Trigonal Hf5CO4 from first principles

Hf5CO4 was built from Hf5CN4 (R-3m; itself made from Ti5CN4 by substitution) by replacing N by O.

Quantum ESPRESSO relaxed the cell in PBEsol, with GBRV 1.5 ultrasoft PBEsol pseudopotentials, cutoffs of 45 Ry for the orbitals and 360 Ry for the density, and Gaussian smearing of 0.1 eV. A copy was also relaxed with the machine-learned potential MACE-MPA-0.

Computing times, on virtual CPUs of a shared server
Method | k-points | One run
PBEsol (Quantum ESPRESSO) | 11×11×11 | 5.2 min on 8 CPUs
MACE-MPA-0 | n/a | under 1 s on 1 CPU
One run is the wall time to compute the 10-atom cell from scratch, at fixed geometry with those k-points, plus any analysis of its bands, orbitals and charges, which differs between methods.

A machine-learned potential finds that this structure, once disturbed, distorts and gains at least 234 meV per atom. The formation energy's elemental references include diamond-cubic C. The density of states is a broadened average over interpolated bands, and can be 20% or more from the value at the Fermi level itself.

The crystal is trigonal (R-3m). Its primitive cell in fractional coordinates:
a, b, c = 3.254, 3.254, 12.842 Å; α, β, γ = 97.28°, 97.28°, 60°
C 0.5 0.5 0.5
O 0.0973 0.0973 0.292
O 0.6996 0.6996 0.0988
O 0.3004 0.3004 0.9012
O 0.9027 0.9027 0.708
Hf 0.6021 0.6021 0.8062
Hf 0 0 0
Hf 0.3979 0.3979 0.1938
Hf 0.1985 0.1985 0.5955
Hf 0.8015 0.8015 0.4045

At 0 K, MACE-MPA-0 finds it unstable, with imaginary vibration in a supercell of 40 atoms (down to 42i cm⁻¹).

Formation energy (eV/atom): PBEsol gives −2.056, MACE-MPA-0 gives −2.177
Volume per atom (Å³): PBEsol gives 11.65, MACE-MPA-0 gives 11.81
Bulk modulus (GPa): MACE-MPA-0 gives 252
Density of states at E_F (states/eV per atom): PBEsol gives 0.37

It has no band gap in PBEsol, and the states at the Fermi level are mainly Hf d.